Cubic La4Pt4BiSb3 from first principles

La4Pt4BiSb3 was built from DyPtBi (F-43m) by replacing Dy by La, then replacing 75% of the Bi by Sb in an ordered pattern.

How was it computed?
Structure relaxed by PBEsol in our DFT code. Also run on that structure: the hybrid PBEsol0 (VASP). Relaxed separately: the machine-learned potential MACE-MPA-0+D3(BJ).

Computing times, on virtual CPUs of a shared Intel Xeon (Granite Rapids) server
Method | k-points | One run
PBEsol (our DFT code) | 4×4×4 | 75 s on 1 CPU
r2SCAN (our DFT code) | 4×4×4 | 56 s on 1 CPU
PBEsol0 (VASP) | 2×2×2 | not given
MACE-MPA-0+D3(BJ) | n/a | under 1 s on 1 CPU
One run is the wall time to compute the 12-atom cell from scratch, at fixed geometry with those k-points, plus any analysis of its bands, orbitals and charges, which differs between methods.

Spin-orbit coupling is left out of the properties listed below, though the crystal holds Bi and Pt.

What does the calculation predict?
Band gap (eV): PBEsol gives 0.03, PBEsol0 gives 1.43
Formation energy (eV/atom): PBEsol gives −1.111, MACE-MPA-0+D3(BJ) gives −1.116
Volume per atom (Å³): PBEsol gives 26.09, MACE-MPA-0+D3(BJ) gives 25.89
Bulk modulus (GPa): PBEsol gives 94, MACE-MPA-0+D3(BJ) gives 97
Shear modulus (GPa): PBEsol gives 34, MACE-MPA-0+D3(BJ) gives 30
Debye temperature from elasticity (K): PBEsol gives 205, MACE-MPA-0+D3(BJ) gives 193

The PBEsol gap is so narrow that the bands may be crossed or inverted.

What is known of its stability?
At 0 K, PBEsol finds no imaginary vibration at the zone centre.

Where are the atoms?
{"space_group": "P-43m (No. 215)", "abc_angstrom": [6.79, 6.79, 6.79], "angles": [90, 90, 90], "sites": [["La", "3c", 0, 0.5, 0.5], ["La", "1a", 0, 0, 0], ["Pt", "4e", 0.2458, 0.2458, 0.2458], ["Sb", "3d", 0, 0, 0.5], ["Bi", "1b", 0.5, 0.5, 0.5]]}